Relaxed structures: HfCoAl

One point defect at a time was put into HfCoAl: Hf-on-Al antisite; Co vacancy (6-fold site); Hf-on-Co antisite (9-fold site). The perfect cell has 27 atoms. Its lattice was held, and the atoms relaxed.

HfCoAl (P31m), relaxed in r2SCAN:
{"group": "P31m", "cell": {"a": 6.829, "c": 3.379}, "sites": [["Al", "3c", 0, 0.7498, 0.5001], ["Co", "1a", 0, 0, 0.0003], ["Co", "2b", "1/3", "2/3", 0.4996], ["Hf", "3c", 0, 0.4103, 0.0001]]}

HfCoAl (P31m), relaxed in PBEsol:
{"group": "P31m", "cell": {"a": 6.77, "c": 3.396}, "sites": [["Al", "3c", 0, 0.7493, 0.5002], ["Co", "1a", 0, 0, 0.0004], ["Co", "2b", "1/3", "2/3", 0.4995], ["Hf", "3c", 0, 0.4106, 0]]}

HfCoAl (P31m), relaxed in r2SCAN+rVV10:
{"group": "P31m", "cell": {"a": 6.818, "c": 3.365}, "sites": [["Al", "3c", 0, 0.2505, 0.4999], ["Co", "1a", 0, 0, 0.9997], ["Co", "2b", "1/3", "2/3", 0.5004], ["Hf", "3c", 0, 0.5898, 0.9999]]}

A neutral Hf-on-Al antisite in HfCoAl (P31m), 27-atom cell, relaxed in r2SCAN:
27
Lattice="3.4145 -5.9141 -3.3794 -6.829 0 -3.3794 3.4145 5.9141 -3.3794" pbc="T T T"
Al -0.818 -1.46 -8.451
Al 1.674 -0.022 -8.451
Hf -0.812 1.406 -8.467
Hf -1.899 -3.489 -6.805
Hf 3.971 -0.101 -6.805
Hf -2.063 3.573 -6.772
Hf 1.409 -2.44 -6.74
Hf -2.784 -0.066 -6.697
Hf 1.449 2.378 -6.697
Co 0.021 -0.036 -6.622
Co -3.417 -1.999 -5.063
Al -0.891 1.544 -5.116
Co -3.427 1.987 -5.137
Co 3.44 1.96 -5.063
Co -0.008 3.961 -5.137
Al 2.537 -4.394 -5.016
Co -0.007 -3.964 -5.008
Co 3.437 -1.976 -5.008
Al -0.89 -1.525 -4.995
Al 1.766 0.009 -4.995
Hf 1.352 -2.341 -3.401
Hf -2.805 0.057 -3.385
Co -0.031 0.054 -3.398
Hf 1.353 2.458 -3.385
Al -0.901 -1.489 -1.756
Al 1.741 0.036 -1.756
Co 0.02 -0.034 -0.117

A neutral Hf-on-Al antisite in HfCoAl (P31m), 27-atom cell, relaxed in PBEsol:
27
Lattice="3.3851 -5.8631 -3.3956 -6.7701 0 -3.3956 3.3851 5.8631 -3.3956" pbc="T T T"
Hf -0.817 1.415 -8.462
Al -0.822 -1.457 -8.448
Al 1.673 -0.016 -8.448
Hf -1.905 -3.491 -6.833
Hf 1.401 -2.427 -6.763
Hf 3.976 -0.096 -6.833
Hf -2.061 3.57 -6.781
Hf -2.779 -0.074 -6.716
Hf 1.453 2.37 -6.716
Co 0.023 -0.039 -6.621
Al -0.898 1.555 -5.159
Co -3.413 1.966 -5.157
Co 0.004 3.939 -5.157
Al 2.538 -4.396 -5.073
Co -3.407 -1.977 -5.082
Co 3.416 1.962 -5.082
Co 0 -3.943 -5.046
Co 3.415 -1.972 -5.046
Al -0.895 -1.542 -5.044
Al 1.783 0.004 -5.044
Hf 1.351 -2.34 -3.455
Co -0.032 0.056 -3.509
Hf -2.797 0.049 -3.421
Hf 1.356 2.446 -3.421
Al -0.858 -1.434 -1.78
Al 1.671 0.026 -1.78
Co 0.01 -0.017 -0.039

A neutral Hf-on-Al antisite in HfCoAl (P31m), 27-atom cell, relaxed in r2SCAN+rVV10:
27
Lattice="3.4089 -5.9044 -3.3648 -6.8178 0 -3.3648 3.4089 5.9044 -3.3648" pbc="T T T"
Al -0.817 -1.457 -8.416
Al 1.67 -0.021 -8.416
Hf -0.811 1.405 -8.431
Hf -1.897 -3.483 -6.776
Hf 3.965 -0.098 -6.776
Hf 1.404 -2.432 -6.71
Hf -2.776 -0.065 -6.669
Hf 1.444 2.371 -6.669
Hf -2.059 3.566 -6.745
Co 0.021 -0.036 -6.59
Al -0.891 1.543 -5.091
Co -3.42 1.985 -5.115
Co -0.009 3.954 -5.115
Al 2.53 -4.383 -4.996
Co -0.007 -3.958 -4.987
Co -3.41 -1.997 -5.04
Co 3.431 -1.973 -4.987
Al -0.89 -1.524 -4.971
Al 1.765 0.009 -4.971
Co 3.435 1.955 -5.04
Hf 1.35 -2.338 -3.385
Hf -2.8 0.057 -3.37
Co -0.031 0.054 -3.38
Hf 1.351 2.453 -3.37
Al -0.902 -1.491 -1.75
Al 1.742 0.035 -1.75
Co 0.02 -0.034 -0.123

A neutral Co vacancy (6-fold site) in HfCoAl (P31m), 27-atom cell, relaxed in r2SCAN:
{"group": "R3m", "cell": {"a": 11.828, "c": 10.138}, "sites": [["Al", "9b", 0.1563, 0.0782, 0.5051], ["Al", "9b", 0.159, 0.0795, 0.1433], ["Al", "9b", 0.166, 0.083, 0.8507], ["Co", "3a", 0, 0, 0.3189], ["Co", "3a", 0, 0, 0.6845], ["Co", "18c", 0.0041, 0.3362, 0.1667], ["Hf", "9b", 0.0362, 0.5181, 0.6644], ["Hf", "9b", 0.0634, 0.5317, 0.9962], ["Hf", "9b", 0.0659, 0.533, 0.3391]]}

A neutral Co vacancy (6-fold site) in HfCoAl (P31m), 27-atom cell, relaxed in PBEsol:
{"group": "R3m", "cell": {"a": 11.726, "c": 10.187}, "sites": [["Al", "9b", 0.1571, 0.0786, 0.505], ["Al", "9b", 0.1595, 0.0798, 0.1434], ["Al", "9b", 0.1667, 0.0834, 0.8507], ["Co", "3a", 0, 0, 0.3192], ["Co", "3a", 0, 0, 0.6843], ["Co", "18c", 0.0041, 0.3361, 0.1667], ["Hf", "9b", 0.0358, 0.5179, 0.6642], ["Hf", "9b", 0.063, 0.5315, 0.9963], ["Hf", "9b", 0.0662, 0.5331, 0.3393]]}

A neutral Co vacancy (6-fold site) in HfCoAl (P31m), 27-atom cell, relaxed in r2SCAN+rVV10:
{"group": "R3m", "cell": {"a": 11.809, "c": 10.094}, "sites": [["Al", "9b", 0.1564, 0.0782, 0.5051], ["Al", "9b", 0.1589, 0.0794, 0.143], ["Al", "9b", 0.1659, 0.0829, 0.851], ["Co", "3a", 0, 0, 0.319], ["Co", "3a", 0, 0, 0.6845], ["Co", "18c", 0.004, 0.3362, 0.1667], ["Hf", "9b", 0.0363, 0.5181, 0.6644], ["Hf", "9b", 0.0633, 0.5316, 0.9963], ["Hf", "9b", 0.066, 0.533, 0.339]]}

A neutral Hf-on-Co antisite (9-fold site) in HfCoAl (P31m), 27-atom cell, relaxed in r2SCAN:
{"group": "R3", "cell": {"a": 11.828, "c": 10.138}, "sites": [["Al", "9b", 0.1558, 0.4042, 0.8332], ["Al", "9b", 0.1705, 0.426, 0.5108], ["Al", "9b", 0.1721, 0.4264, 0.1458], ["Co", "3a", 0, 0, 0.4631], ["Co", "3a", 0, 0, 0.8503], ["Co", "9b", 0.0016, 0.6634, 0.5013], ["Co", "9b", 0.021, 0.3507, 0.3293], ["Hf", "3a", 0, 0, 0.2076], ["Hf", "9b", 0.0555, 0.8726, 0.6645], ["Hf", "9b", 0.06, 0.861, 0.0018], ["Hf", "9b", 0.0766, 0.842, 0.3397]]}

A neutral Hf-on-Co antisite (9-fold site) in HfCoAl (P31m), 27-atom cell, relaxed in PBEsol:
{"group": "R3", "cell": {"a": 11.726, "c": 10.187}, "sites": [["Al", "9b", 0.1566, 0.4042, 0.8325], ["Al", "9b", 0.1706, 0.4253, 0.5094], ["Al", "9b", 0.1712, 0.4246, 0.1488], ["Co", "3a", 0, 0, 0.4679], ["Co", "3a", 0, 0, 0.8487], ["Co", "9b", 0.0013, 0.6638, 0.5013], ["Co", "9b", 0.0188, 0.3487, 0.3296], ["Hf", "3a", 0, 0, 0.2026], ["Hf", "9b", 0.0555, 0.8724, 0.6639], ["Hf", "9b", 0.0597, 0.8606, 0.0012], ["Hf", "9b", 0.0747, 0.8437, 0.3402]]}

A neutral Hf-on-Co antisite (9-fold site) in HfCoAl (P31m), 27-atom cell, relaxed in r2SCAN+rVV10:
{"group": "R3", "cell": {"a": 11.809, "c": 10.094}, "sites": [["Al", "9b", 0.156, 0.4043, 0.1667], ["Al", "9b", 0.1706, 0.426, 0.8443], ["Al", "9b", 0.1722, 0.4264, 0.4789], ["Co", "3a", 0, 0, 0.1836], ["Co", "3a", 0, 0, 0.7969], ["Co", "9b", 0.0016, 0.6635, 0.8346], ["Co", "9b", 0.021, 0.3507, 0.6626], ["Hf", "3a", 0, 0, 0.5409], ["Hf", "9b", 0.0554, 0.8725, 0.9977], ["Hf", "9b", 0.0601, 0.8611, 0.3353], ["Hf", "9b", 0.0766, 0.8422, 0.6728]]}
